Relaxed structures: GaAl3N4

The Al and Ga atoms of GaAl3N4 were arranged in different patterns on the sites that they share. All patterns used one cell of 16 atoms with 8 of these sites, and the atoms and the lattice relaxed.

GaAl3N4 (Cm), Cm order with 46% unlike pairs, relaxed in r2SCAN (VASP):
{"group": "Cm", "cell": {"a": 10.076, "b": 6.249, "c": 7.393, "beta": 132.96}, "sites": [["Al", "2a", 0.0814, 0.5, 0.1669], ["Al", "2a", 0.1614, 0.5, 0.8317], ["Al", "4b", 0.3292, 0.2496, 0.6656], ["Al", "4b", 0.4133, 0.2493, 0.3336], ["Ga", "2a", 0.0784, 0, 0.1673], ["Ga", "2a", 0.1634, 0, 0.833], ["N", "2a", 0.3834, 0.5, 0.1661], ["N", "2a", 0.3959, 0, 0.1739], ["N", "2a", 0.4666, 0.5, 0.8262], ["N", "2a", 0.4719, 0, 0.8323], ["N", "4b", 0.1396, 0.2557, 0.6625], ["N", "4b", 0.2268, 0.2546, 0.3368]]}

GaAl3N4 (Cc), relaxed in r2SCAN (VASP):
{"group": "Cc", "cell": {"a": 6.248, "b": 10.825, "c": 5.927, "beta": 121.81}, "sites": [["Al", "4a", 0.1288, 0.0422, 0.0066], ["Al", "4a", 0.3768, 0.2087, 0.5044], ["Al", "4a", 0.3797, 0.2909, 0.0092], ["Ga", "4a", 0.1285, 0.4576, 0.5086], ["N", "4a", 0.0648, 0.2877, 0.3811], ["N", "4a", 0.0692, 0.2088, 0.8875], ["N", "4a", 0.3118, 0.0436, 0.3841], ["N", "4a", 0.3276, 0.4561, 0.8954]]}

GaAl3N4 (P1), Cm order with 42% unlike pairs, relaxed in r2SCAN (VASP):
16
Lattice="-5.0383 3.1239 -0.0002 5.0385 3.1241 -0.0031 -0.0017 3.1236 -5.414" pbc="T T T"
N -1.947 4.653 -4.529
Al -0.048 4.689 -4.509
N 3.125 4.717 -4.493
Al -0.023 7.806 -4.515
N 0.519 3.128 -3.606
Ga -2.564 6.25 -3.607
N 0.576 6.244 -3.612
Al 2.484 6.247 -3.611
N -1.946 3.091 -1.822
Al -0.047 3.127 -1.802
N 3.126 3.155 -1.786
Al -0.022 6.244 -1.808
N 0.52 1.566 -0.899
Ga -2.563 4.688 -0.9
N 0.576 4.682 -0.905
Al 2.485 4.685 -0.904

GaAl3N4 (started in P1), Cm order with 42% unlike pairs, relaxed in PBEsol (VASP):
{"group": "Cm", "cell": {"a": 11.449, "b": 3.13, "c": 5.417, "beta": 118.24}, "sites": [["Al", "2a", 0.0016, 0.5, 0.1695], ["Al", "2a", 0.004, 0, 0.6703], ["Al", "2a", 0.2529, 0.5, 0.0867], ["Ga", "2a", 0.2538, 0, 0.5869], ["N", "2a", 0.1897, 0.5, 0.3509], ["N", "2a", 0.1927, 0, 0.8657], ["N", "2a", 0.4423, 0.5, 0.2767], ["N", "2a", 0.4474, 0, 0.7804]]}
